Computed properties of W3FeCo4P4 (Pm)

This crystal was built from W3MnCo4P4 (Pm; itself made from CoWP by substitution) by replacing Mn by Fe.

How was it computed?
Structure relaxed by PBEsol in the program GPAW. Also run on that structure: r2SCAN (VASP). Relaxed separately: the machine-learned potential MACE-MPA-0.

Computing times, on virtual CPUs of a shared server
Method | k-points | One run
PBEsol (GPAW) | 6×9×5 | 9.5 min on 8 CPUs
r2SCAN (VASP) | 6×9×5 | not given
MACE-MPA-0 | n/a | under 1 s on 1 CPU
One run is the wall time to compute the 12-atom cell from scratch, at fixed geometry with those k-points, plus any analysis of its bands, orbitals and charges, which differs between methods.

The formation energy's elemental references include orthorhombic P. The spins were started parallel, and another order may lie lower.

What does the calculation predict?
Property | PBEsol | MACE-MPA-0 | r2SCAN
Formation energy (eV/atom) | −0.548 | −0.473 | n/a
Spin moment per atom (μB) | 0.22 | n/a | 0.31
Volume per atom (Å³) | 11.64 | 11.67 | n/a
Bulk modulus (GPa) | n/a | 250 | n/a

It has no band gap in PBEsol, and the states at the Fermi level are mainly Co d and W d.

What is known of its stability?
At 0 K, MACE-MPA-0 finds no imaginary vibration in a supercell of 24 atoms.

Where are the atoms?
data_W3FeCo4P4
_symmetry_space_group_name_H-M 'Pm'
_symmetry_Int_Tables_number 6
_cell_length_a 5.772
_cell_length_b 3.645
_cell_length_c 6.639
_cell_angle_alpha 90
_cell_angle_beta 90.02
_cell_angle_gamma 90
loop_
_atom_site_label
_atom_site_fract_x
_atom_site_fract_y
_atom_site_fract_z
P1 0.2413 0 0.1222
P2 0.7225 0 0.3702
P3 0.7638 0.5 0.8878
P4 0.2712 0.5 0.6236
Fe1 0.5347 0.5 0.1643
Co1 0.8603 0 0.0652
Co2 0.3549 0 0.4307
Co3 0.1417 0.5 0.9384
Co4 0.6453 0.5 0.5666
W1 0.9661 0 0.6679
W2 0.4704 0 0.8286
W3 0.0278 0.5 0.3345